Relaxed structures: NbCo2

In NbCo2, one Co atom in 24 (site 1 of 2) was replaced by Fe, Ni or Ir. All runs used one cell of 36 atoms, in which the atoms and the lattice relaxed.

Fe substituting for Co (site 1 of 2) in NbCo2 (P63/mmc), 1 in 24, spin-polarized, relaxed in r2SCAN:
{"group": "P-31m", "cell": {"a": 8.326, "c": 7.877}, "sites": [["Co", "1b", 0, 0, 0.5], ["Co", "2c", "1/3", "2/3", 0], ["Co", "2d", "1/3", "2/3", 0.5], ["Co", "6k", 0, 0.1707, 0.7507], ["Co", "12l", 0.1648, 0.4977, 0.7499], ["Fe", "1a", 0, 0, 0], ["Nb", "6k", 0, 0.3333, 0.4427], ["Nb", "6k", 0, 0.3354, 0.0608]]}

Fe substituting for Co (site 1 of 2) in NbCo2 (P63/mmc), 1 in 24, spin-polarized, relaxed in PBEsol:
{"group": "P-31m", "cell": {"a": 8.165, "c": 7.646}, "sites": [["Co", "1b", 0, 0, 0.5], ["Co", "2c", "1/3", "2/3", 0], ["Co", "2d", "1/3", "2/3", 0.5], ["Co", "6k", 0, 0.1681, 0.7515], ["Co", "12l", 0.1651, 0.4982, 0.7499], ["Fe", "1a", 0, 0, 0], ["Nb", "6k", 0, 0.3333, 0.4347], ["Nb", "6k", 0, 0.3347, 0.0649]]}

Ni substituting for Co (site 1 of 2) in NbCo2 (P63/mmc), 1 in 24, spin-polarized, relaxed in r2SCAN:
{"group": "P-31m", "cell": {"a": 8.28, "c": 7.931}, "sites": [["Co", "1b", 0, 0, 0.5], ["Co", "2c", "1/3", "2/3", 0], ["Co", "2d", "1/3", "2/3", 0.5], ["Co", "6k", 0, 0.1695, 0.7492], ["Co", "12l", 0.1637, 0.4984, 0.7503], ["Nb", "6k", 0, 0.3309, 0.061], ["Nb", "6k", 0, 0.3329, 0.4391], ["Ni", "1a", 0, 0, 0]]}

Ni substituting for Co (site 1 of 2) in NbCo2 (P63/mmc), 1 in 24, spin-polarized, relaxed in PBEsol:
{"group": "P-31m", "cell": {"a": 8.161, "c": 7.652}, "sites": [["Co", "1b", 0, 0, 0.5], ["Co", "2c", "1/3", "2/3", 0], ["Co", "2d", "1/3", "2/3", 0.5], ["Co", "6k", 0, 0.1684, 0.7482], ["Co", "12l", 0.1653, 0.4987, 0.7503], ["Nb", "6k", 0, 0.3338, 0.066], ["Nb", "6k", 0, 0.3339, 0.4362], ["Ni", "1a", 0, 0, 0]]}

Ir substituting for Co (site 1 of 2) in NbCo2 (P63/mmc), 1 in 24, spin-polarized, relaxed in r2SCAN:
{"group": "P-31m", "cell": {"a": 8.303, "c": 7.958}, "sites": [["Co", "1b", 0, 0, 0.5], ["Co", "2c", "1/3", "2/3", 0], ["Co", "2d", "1/3", "2/3", 0.5], ["Co", "6k", 0, 0.1728, 0.7421], ["Co", "12l", 0.1644, 0.4988, 0.7507], ["Ir", "1a", 0, 0, 0], ["Nb", "6k", 0, 0.3326, 0.0607], ["Nb", "6k", 0, 0.3342, 0.4395]]}

Ir substituting for Co (site 1 of 2) in NbCo2 (P63/mmc), 1 in 24, spin-polarized, relaxed in PBEsol:
{"group": "P-31m", "cell": {"a": 8.168, "c": 7.716}, "sites": [["Co", "1b", 0, 0, 0.5], ["Co", "2c", "1/3", "2/3", 0], ["Co", "2d", "1/3", "2/3", 0.5], ["Co", "6k", 0, 0.171, 0.7412], ["Co", "12l", 0.1655, 0.4998, 0.7499], ["Ir", "1a", 0, 0, 0], ["Nb", "6k", 0, 0.3345, 0.4315], ["Nb", "6k", 0, 0.3363, 0.0658]]}
